Relaxed structures: NaCd4P3

Films of NaCd4P3 with (11-20) faces were cut to different thicknesses. Each has the bulk's composition, and bare surfaces. The in-plane lattice was held at the bulk's, and all atoms relaxed.

NaCd4P3 (R-3m), relaxed in r2SCAN:
{"group": "R-3m", "cell": {"a": 4.346, "c": 33.446}, "sites": [["Cd", "6c", 0, 0, 0.2005], ["Cd", "6c", 0, 0, 0.4017], ["Na", "3a", 0, 0, 0], ["P", "3b", 0, 0, 0.5], ["P", "6c", 0, 0, 0.278]]}

NaCd4P3 (R-3m), relaxed in HSE06:
{"group": "R-3m", "cell": {"a": 4.351, "c": 33.63}, "sites": [["Cd", "6c", 0, 0, 0.2003], ["Cd", "6c", 0, 0, 0.4017], ["Na", "3a", 0, 0, 0], ["P", "3b", 0, 0, 0.5], ["P", "6c", 0, 0, 0.2774]]}

The (11-20) surface of NaCd4P3 (R-3m), 4.3 Å film, relaxed in r2SCAN:
16
Lattice="11.4268 0.0153 0 -1.663 7.3421 0 0 0 15.1555" pbc="T T F"
Na -0.832 3.671 5.088
P 1.319 1.793 6.091
P 8.445 5.564 6.091
Cd 3.875 1.945 6.747
Cd 5.889 5.413 6.747
P 5.713 0.008 6.853
Cd 9.898 0.43 7.174
Cd -0.134 6.927 7.174
Cd 0.697 3.256 7.981
Cd 9.067 4.101 7.981
P 4.882 3.679 8.302
Cd 6.721 1.742 8.409
Cd 3.043 5.616 8.409
P 9.276 1.893 9.064
P 0.487 5.465 9.064
Na 0 0 10.068

The (11-20) surface of NaCd4P3 (R-3m), 4.3 Å film, relaxed in PBEsol:
16
Lattice="11.2677 0 0 -1.6496 7.2827 0 0 0 15.1555" pbc="T T F"
Na -0.825 3.641 5.151
P 1.28 1.725 6.114
P 8.338 5.558 6.114
Cd 3.803 1.893 6.757
Cd 5.816 5.389 6.757
P 5.634 0 6.887
Cd 9.82 0.52 7.119
Cd -0.202 6.763 7.119
Cd 0.623 3.121 8.037
Cd 8.996 4.161 8.037
P 4.809 3.641 8.269
Cd 6.64 1.748 8.399
Cd 2.978 5.535 8.399
P 9.163 1.917 9.042
P 0.455 5.366 9.042
Na 0 0 10.005

The (11-20) surface of NaCd4P3 (R-3m), 4.3 Å film, relaxed in HSE06:
16
Lattice="11.4878 0.0258 0 -1.6651 7.3515 0 0 0 15.1555" pbc="T T F"
Na -0.833 3.676 5.1
P 1.336 1.788 6.097
P 8.487 5.589 6.097
Cd 3.905 1.949 6.73
Cd 5.917 5.428 6.73
P 5.744 0.013 6.877
Cd 9.939 0.456 7.161
Cd -0.116 6.922 7.161
Cd 0.716 3.246 7.994
Cd 9.106 4.131 7.994
P 4.911 3.689 8.279
Cd 6.75 1.752 8.425
Cd 3.073 5.625 8.425
P 9.32 1.914 9.059
P 0.503 5.464 9.059
Na 0 0 10.055

The (11-20) surface of NaCd4P3 (R-3m), 6.5 Å film, relaxed in r2SCAN:
24
Lattice="11.4268 0.0153 0 -1.663 7.3421 0 0 0 17.3111" pbc="T T F"
P 1.696 1.863 6.243
P 8.068 5.494 6.243
P 5.713 0.008 6.471
Cd 4.189 2.147 6.487
Cd 5.575 5.21 6.487
Na -0.832 3.671 6.604
Cd 8.807 0.371 6.884
Cd 0.957 6.986 6.884
Na 0 0 8.656
Cd 6.46 1.41 8.656
P 9.05 2.159 8.656
Cd 1.87 2.783 8.656
P 4.882 3.679 8.656
Cd 7.893 4.575 8.656
P 0.714 5.198 8.656
Cd 3.303 5.947 8.656
Cd 8.807 0.371 10.427
Cd 0.957 6.986 10.427
Na -0.832 3.671 10.707
P 5.713 0.008 10.84
Cd 4.189 2.147 10.825
Cd 5.575 5.21 10.825
P 1.696 1.863 11.069
P 8.068 5.494 11.069

The (11-20) surface of NaCd4P3 (R-3m), 6.5 Å film, relaxed in PBEsol:
24
Lattice="11.2677 0 0 -1.6496 7.2827 0 0 0 17.3111" pbc="T T F"
P 1.703 1.832 6.267
P 7.915 5.451 6.267
P 5.634 0 6.446
Cd 4.185 2.239 6.36
Cd 5.433 5.043 6.36
Na -0.825 3.641 6.639
Cd 8.536 0.326 6.922
Cd 1.083 6.957 6.922
Na 0 0 8.656
Cd 6.271 1.396 8.656
P 8.847 2.137 8.656
Cd 1.988 2.758 8.656
P 4.809 3.641 8.656
Cd 7.63 4.524 8.656
P 0.772 5.146 8.656
Cd 3.347 5.886 8.656
Cd 8.536 0.326 10.389
Cd 1.083 6.957 10.389
Na -0.825 3.641 10.672
P 5.634 0 10.865
P 1.703 1.832 11.044
Cd 4.185 2.239 10.952
Cd 5.433 5.043 10.952
P 7.915 5.451 11.044

The (11-20) surface of NaCd4P3 (R-3m), 6.5 Å film, relaxed in HSE06:
24
Lattice="11.4878 0.0258 0 -1.6651 7.3515 0 0 0 17.3111" pbc="T T F"
P 1.708 1.853 6.242
P 8.114 5.524 6.242
P 5.744 0.013 6.487
Cd 4.198 2.114 6.524
Cd 5.625 5.263 6.524
Na -0.833 3.676 6.62
Cd 8.905 0.409 6.87
Cd 0.918 6.968 6.87
Na 0 0 8.656
Cd 6.513 1.414 8.656
P 9.096 2.184 8.656
Cd 1.866 2.776 8.656
P 4.911 3.689 8.656
Cd 7.957 4.602 8.656
P 0.727 5.194 8.656
Cd 3.309 5.963 8.656
Cd 8.905 0.409 10.441
Cd 0.918 6.968 10.441
Na -0.833 3.676 10.691
P 5.744 0.013 10.824
Cd 4.198 2.114 10.787
Cd 5.625 5.263 10.787
P 1.708 1.853 11.069
P 8.114 5.524 11.069

The (11-20) surface of NaCd4P3 (R-3m), 8.6 Å film, relaxed in r2SCAN:
32
Lattice="11.4268 0.0153 0 -1.663 7.3421 0 0 0 19.4666" pbc="T T F"
P 1.703 1.877 6.163
P 8.061 5.48 6.163
Cd 4.195 2.137 6.498
Cd 5.569 5.22 6.498
Na -0.832 3.671 6.564
P 5.713 0.008 6.671
Cd 8.939 0.328 6.965
Cd 0.824 7.029 6.965
Cd 1.779 2.873 8.52
Cd 7.985 4.485 8.52
P 4.882 3.679 8.595
Cd 6.545 1.478 8.675
P 9.095 2.111 8.69
P 0.669 5.246 8.69
Cd 3.219 5.879 8.675
Na 0 0 8.848
Na -0.832 3.671 10.619
P 1.5 1.575 10.777
Cd 4.05 2.208 10.791
Cd 5.714 5.149 10.791
P 8.264 5.782 10.777
P 5.713 0.008 10.871
Cd 8.817 0.814 10.947
Cd 0.947 6.544 10.947
Cd 1.656 3.358 12.501
Cd 8.108 3.999 12.501
P 4.882 3.679 12.796
Na 0 0 12.903
Cd 6.4 1.549 12.969
Cd 3.363 5.808 12.969
P 8.892 1.809 13.304
P 0.872 5.549 13.304

The (11-20) surface of NaCd4P3 (R-3m), 8.6 Å film, relaxed in PBEsol:
32
Lattice="11.2677 0 0 -1.6496 7.2827 0 0 0 19.4666" pbc="T T F"
P 1.703 1.843 6.195
P 7.916 5.44 6.195
Cd 4.17 2.183 6.492
Cd 5.449 5.099 6.492
Na -0.825 3.641 6.579
P 5.634 0 6.689
Cd 8.668 0.303 7.005
Cd 0.95 6.98 7.005
Cd 1.777 2.841 8.543
Cd 7.842 4.442 8.543
P 4.809 3.641 8.64
Na 0 0 8.743
Cd 6.445 1.481 8.704
P 8.979 2.103 8.696
P 0.639 5.18 8.696
Cd 3.173 5.801 8.704
Na -0.825 3.641 10.724
P 5.634 0 10.827
P 1.464 1.539 10.771
Cd 3.998 2.16 10.762
Cd 5.62 5.123 10.762
P 8.154 5.744 10.771
Cd 8.666 0.801 10.924
Cd 0.952 6.482 10.924
Cd 1.775 3.338 12.462
Cd 7.843 3.944 12.462
P 4.809 3.641 12.777
Na 0 0 12.888
Cd 6.273 1.458 12.975
Cd 3.345 5.825 12.975
P 8.74 1.798 13.272
P 0.878 5.484 13.272

The (11-20) surface of NaCd4P3 (R-3m), 8.6 Å film, relaxed in HSE06:
32
Lattice="11.4878 0.0258 0 -1.6651 7.3515 0 0 0 19.4666" pbc="T T F"
P 1.711 1.888 6.15
P 8.112 5.49 6.15
Cd 4.206 2.097 6.485
Cd 5.617 5.28 6.485
Na -0.833 3.676 6.592
P 5.744 0.013 6.681
Cd 9.08 0.345 6.962
Cd 0.743 7.032 6.962
Cd 1.823 2.893 8.504
Cd 8 4.484 8.504
P 4.911 3.689 8.554
Cd 6.574 1.472 8.669
P 9.119 2.111 8.7
P 0.703 5.266 8.7
Cd 3.248 5.905 8.669
Na 0 0 8.946
Na -0.833 3.676 10.521
P 1.536 1.591 10.767
Cd 4.081 2.229 10.798
Cd 5.742 5.148 10.798
P 8.287 5.787 10.767
P 5.744 0.013 10.913
Cd 8.832 0.809 10.962
Cd 0.99 6.569 10.962
Cd 1.575 3.357 12.505
Cd 8.247 4.021 12.505
P 4.911 3.689 12.785
Na 0 0 12.875
Cd 6.449 1.605 12.982
Cd 3.373 5.773 12.982
P 8.944 1.814 13.317
P 0.879 5.563 13.317

The (11-20) surface of NaCd4P3 (R-3m), 10.8 Å film, relaxed in r2SCAN:
40
Lattice="11.4268 0.0153 0 -1.663 7.3421 0 0 0 21.6222" pbc="T T F"
P 1.77 1.889 6.184
P 7.993 5.468 6.184
Na -0.832 3.671 6.529
P 5.713 0.008 6.599
Cd 4.247 2.21 6.552
Cd 5.516 5.148 6.552
Cd 8.738 0.32 6.902
Cd 1.026 7.037 6.902
Na 0 0 8.591
P 9.093 2.119 8.616
Cd 1.747 2.859 8.551
Cd 8.017 4.499 8.551
P 0.67 5.239 8.616
Cd 6.532 1.467 8.7
Cd 3.232 5.89 8.7
P 4.882 3.679 8.755
P 5.713 0.008 10.811
Cd 9.075 0.779 10.811
P 1.453 1.629 10.811
Cd 3.991 2.126 10.811
Na -0.832 3.671 10.811
Cd 5.773 5.231 10.811
P 8.31 5.729 10.811
Cd 0.689 6.578 10.811
Cd 6.532 1.467 12.922
P 4.882 3.679 12.867
Cd 3.232 5.89 12.922
Na 0 0 13.031
P 9.093 2.119 13.007
P 0.67 5.239 13.007
Cd 1.747 2.859 13.071
Cd 8.017 4.499 13.071
Cd 8.738 0.32 14.721
Cd 1.026 7.037 14.721
P 5.713 0.008 15.023
Cd 4.247 2.21 15.07
Na -0.832 3.671 15.094
Cd 5.516 5.148 15.07
P 1.77 1.889 15.439
P 7.993 5.468 15.439

The (11-20) surface of NaCd4P3 (R-3m), 10.8 Å film, relaxed in PBEsol:
40
Lattice="11.2677 0 0 -1.6496 7.2827 0 0 0 21.6222" pbc="T T F"
P 1.765 1.88 6.226
P 7.853 5.402 6.226
Cd 4.243 2.263 6.445
Cd 5.375 5.02 6.445
P 5.634 0 6.58
Na -0.825 3.641 6.584
Cd 8.517 0.268 6.959
Cd 1.101 7.015 6.959
Na 0 0 8.584
P 8.934 2.086 8.632
Cd 1.825 2.848 8.58
Cd 7.793 4.435 8.58
P 0.684 5.197 8.632
Cd 6.387 1.451 8.703
Cd 3.231 5.832 8.703
P 4.809 3.641 8.776
P 5.634 0 10.811
Cd 8.867 0.745 10.811
P 1.412 1.605 10.811
Cd 3.934 2.125 10.811
Na -0.825 3.641 10.811
Cd 5.684 5.158 10.811
P 8.206 5.677 10.811
Cd 0.751 6.538 10.811
P 4.809 3.641 12.847
Cd 6.387 1.451 12.919
Cd 3.231 5.832 12.919
Na 0 0 13.038
P 8.934 2.086 12.99
Cd 1.825 2.848 13.042
Cd 7.793 4.435 13.042
P 0.684 5.197 12.99
Cd 8.517 0.268 14.663
Cd 1.101 7.015 14.663
P 5.634 0 15.042
Na -0.825 3.641 15.039
Cd 4.243 2.263 15.178
Cd 5.375 5.02 15.178
P 1.765 1.88 15.396
P 7.853 5.402 15.396
